Relaxed structures: CoNi2Si6

Films of CoNi2Si6 with (100) faces were cut to different thicknesses. Each has the bulk's composition, and bare surfaces. Indices refer to the conventional cell of the ordered crystal (Immm). On the cubic axes of the simpler crystal in which Co and Ni aren't told apart, (100) is of the type {110}. The in-plane lattice was held at the bulk's, and all atoms relaxed.

CoNi2Si6 (Immm), relaxed in LDA (CP2K):
{"group": "Immm", "cell": {"a": 3.745, "b": 5.302, "c": 11.219}, "sites": [["Co", "2a", 0, 0, 0], ["Ni", "4i", 0, 0, 0.3327], ["Si", "4h", 0, 0.2531, 0.5], ["Si", "8l", 0, 0.2491, 0.1651]]}

The (100) surface of CoNi2Si6 (Immm), 3.8 Å film, relaxed in PBEsol (VASP):
18
Lattice="11.3168 0 0 0 5.3496 0 0 0 14.8902" pbc="T T F"
Ni 1.877 2.675 6.413
Ni 9.44 2.675 6.413
Si 0 1.235 6.521
Co 5.658 2.675 6.451
Si 0 4.115 6.521
Si 3.804 1.288 6.582
Si 7.513 1.288 6.582
Si 3.804 4.062 6.582
Si 7.513 4.062 6.582
Si 1.855 1.387 8.308
Si 9.462 1.387 8.308
Si 1.855 3.962 8.308
Si 9.462 3.962 8.308
Co 0 0 8.44
Si 5.658 1.44 8.37
Si 5.658 3.91 8.37
Ni 3.781 0 8.477
Ni 7.536 0 8.477

The (100) surface of CoNi2Si6 (Immm), 3.8 Å film, relaxed in LDA (CP2K):
18
Lattice="11.2182 0 0 0 5.3031 0 0 0 14.8902" pbc="T T F"
Ni 1.856 2.652 6.44
Ni 9.362 2.652 6.44
Si 0 1.221 6.525
Co 5.609 2.652 6.452
Si 0 4.082 6.525
Si 3.768 1.277 6.574
Si 7.45 1.277 6.574
Si 3.768 4.026 6.574
Si 7.45 4.026 6.574
Si 1.841 1.374 8.317
Si 9.377 1.374 8.317
Si 1.841 3.929 8.317
Si 9.377 3.929 8.317
Co 0 0 8.438
Si 5.609 1.43 8.365
Si 5.609 3.873 8.365
Ni 3.753 0 8.45
Ni 7.466 0 8.45

The (100) surface of CoNi2Si6 (Immm), 5.7 Å film, relaxed in PBEsol (VASP):
27
Lattice="11.3168 0 0 0 5.3496 0 0 0 16.7805" pbc="T T F"
Si 0 1.276 6.471
Si 3.788 1.324 6.493
Si 7.529 1.324 6.493
Ni 1.879 2.675 6.529
Co 5.658 2.675 6.54
Ni 9.438 2.675 6.529
Si 3.788 4.026 6.493
Si 7.529 4.026 6.493
Si 0 4.073 6.471
Co 0 0 8.39
Ni 3.764 0 8.39
Ni 7.552 0 8.39
Si 1.857 1.33 8.39
Si 9.46 1.33 8.39
Si 5.658 1.369 8.39
Si 1.857 4.02 8.39
Si 5.658 3.98 8.39
Si 9.46 4.02 8.39
Co 5.658 2.675 10.24
Si 0 1.276 10.309
Si 3.788 1.324 10.288
Si 7.529 1.324 10.288
Ni 1.879 2.675 10.252
Ni 9.438 2.675 10.252
Si 3.788 4.026 10.288
Si 7.529 4.026 10.288
Si 0 4.073 10.309

The (100) surface of CoNi2Si6 (Immm), 5.7 Å film, relaxed in LDA (CP2K):
27
Lattice="11.2182 0 0 0 5.3031 0 0 0 16.7805" pbc="T T F"
Si 0 1.265 6.482
Si 3.753 1.307 6.499
Si 7.465 1.307 6.499
Si 0 4.038 6.482
Si 3.753 3.996 6.499
Si 7.465 3.996 6.499
Ni 1.862 2.652 6.559
Co 5.609 2.652 6.556
Ni 9.356 2.652 6.559
Co 0 0 8.39
Ni 3.733 0 8.39
Ni 7.485 0 8.39
Si 1.843 1.315 8.39
Si 9.375 1.315 8.39
Si 5.609 1.356 8.39
Si 5.609 3.947 8.39
Si 1.843 3.988 8.39
Si 9.375 3.988 8.39
Ni 1.862 2.652 10.222
Co 5.609 2.652 10.225
Ni 9.356 2.652 10.222
Si 0 1.265 10.299
Si 3.753 1.307 10.281
Si 7.465 1.307 10.281
Si 0 4.038 10.299
Si 3.753 3.996 10.281
Si 7.465 3.996 10.281

The (100) surface of CoNi2Si6 (Immm), 7.6 Å film, relaxed in PBEsol (VASP):
36
Lattice="11.3168 0 0 0 5.3496 0 0 0 18.6707" pbc="T T F"
Ni 1.881 2.675 6.446
Ni 9.436 2.675 6.446
Si 0 1.24 6.474
Si 3.793 1.265 6.492
Si 7.524 1.265 6.492
Co 5.658 2.675 6.486
Si 0 4.11 6.474
Si 3.793 4.085 6.492
Si 7.524 4.085 6.492
Si 1.864 1.339 8.32
Si 9.453 1.339 8.32
Si 5.658 1.375 8.335
Si 1.864 4.011 8.32
Si 5.658 3.975 8.335
Si 9.453 4.011 8.32
Co 0 0 8.459
Ni 3.766 0 8.477
Ni 7.551 0 8.477
Ni 1.893 2.675 10.193
Co 5.658 2.675 10.212
Ni 9.424 2.675 10.193
Si 0 1.3 10.336
Si 0 4.05 10.336
Si 3.794 1.336 10.35
Si 7.523 1.336 10.35
Si 3.794 4.014 10.35
Si 7.523 4.014 10.35
Co 0 0 12.184
Ni 3.777 0 12.225
Ni 7.54 0 12.225
Si 1.865 1.41 12.179
Si 5.658 1.435 12.197
Si 9.452 1.41 12.179
Si 1.865 3.939 12.179
Si 5.658 3.914 12.197
Si 9.452 3.939 12.179

The (100) surface of CoNi2Si6 (Immm), 7.6 Å film, relaxed in LDA (CP2K):
36
Lattice="11.2182 0 0 0 5.3031 0 0 0 18.6707" pbc="T T F"
Si 0 1.227 6.495
Si 3.758 1.25 6.505
Si 7.46 1.25 6.505
Ni 1.863 2.652 6.496
Co 5.609 2.652 6.512
Ni 9.355 2.652 6.496
Si 0 4.076 6.495
Si 3.758 4.053 6.505
Si 7.46 4.053 6.505
Si 1.849 1.323 8.337
Si 9.369 1.323 8.337
Si 5.609 1.359 8.342
Si 5.609 3.944 8.342
Si 1.849 3.98 8.337
Si 9.369 3.98 8.337
Co 0 0 8.473
Ni 3.732 0 8.488
Ni 7.486 0 8.488
Ni 1.877 2.652 10.183
Co 5.609 2.652 10.198
Ni 9.341 2.652 10.183
Si 0 1.292 10.329
Si 3.76 1.328 10.334
Si 7.458 1.328 10.334
Si 0 4.011 10.329
Si 3.76 3.975 10.334
Si 7.458 3.975 10.334
Co 0 0 12.159
Ni 3.746 0 12.175
Ni 7.472 0 12.175
Si 1.851 1.402 12.165
Si 5.609 1.425 12.176
Si 9.367 1.402 12.165
Si 1.851 3.901 12.165
Si 5.609 3.878 12.176
Si 9.367 3.901 12.165
